Ti2NbCu3 (P-6m2)

This crystal was derived from Ti2NbAl3 (P-6m2; itself made from Ti by substitution) by replacing Al by Cu.

How was it computed?
Structure relaxed by PBEsol in our DFT code. Relaxed separately: the machine-learned potential MACE-MPA-0.

Computing times, on virtual CPUs of a shared Intel Xeon server
Method | k-points | One run
PBEsol (our DFT code) | 14×14×3 | 79 s on 1 CPU
r2SCAN (our DFT code) | 14×14×3 | 1.8 min on 1 CPU
MS0 (VASP) | 14×14×3 | not given
HSE06 (our DFT code) | 11×11×3 | 76 s on 4 CPUs
MACE-MPA-0 | n/a | under 1 s on 1 CPU
One run is the wall time to compute the 6-atom cell from scratch, at fixed geometry with those k-points, plus any analysis of its bands, orbitals and charges, which differs between methods.

A machine-learned potential finds that this structure, once disturbed, distorts and gains at least 124 meV per atom. The plasma energy is the unscreened one, from the bands' slopes on the Fermi surface, which was sampled on a fine grid of its own, and not on the k-mesh. It is not the plasmon's energy, which is shifted by transitions between bands. Among metals that have been measured, Drude fits to optical data mostly come within 10% of such values for simple and noble metals. They are up to about 40% lower for transition metals and their compounds, and lower still for strongly correlated ones. The mean over directions is a root mean square. The product ρλ of resistivity and mean free path follows from the Fermi surface alone, which was sampled on a fine grid of its own, and not on the k-mesh. It assumes one mean free path λ for all electrons, and gives neither ρ nor λ by itself. The smaller it is, the less resistivity a thin film's or wire's surfaces add. As a guide to real films it is rough: among metals that have been measured, fits to resistivity against thickness match it for some, and are larger for most, at times tenfold. The mean over directions is a harmonic one.

Where are the atoms?
data_Ti2NbCu3
_symmetry_space_group_name_H-M 'P-6m2'
_symmetry_Int_Tables_number 187
_cell_length_a 2.683
_cell_length_b 2.683
_cell_length_c 13.627
_cell_angle_alpha 90
_cell_angle_beta 90
_cell_angle_gamma 120
loop_
_atom_site_label
_atom_site_fract_x
_atom_site_fract_y
_atom_site_fract_z
Cu1 0 0 0.1711
Cu2 0 0 0.5
Ti1 0.6667 0.3333 0.3359
Nb1 0.6667 0.3333 0

What is known of its stability?
At 0 K, PBEsol finds it unstable against strain. In PBEsol it is unstable against its elements.

What does the calculation predict?
Method | Formation energy (eV/atom) | Volume per atom (Å³) | Drude plasma energy (mean over directions), in eV | Resistivity times mean free path, ρλ (mean over directions), in 10⁻¹⁶ Ω m²
PBEsol | 0.149 | 14.16 | 4.70 | 8.1
MACE-MPA-0 | 0.167 | 15.03 | n/a | n/a

It has no band gap in PBEsol. It has none in HSE06 either.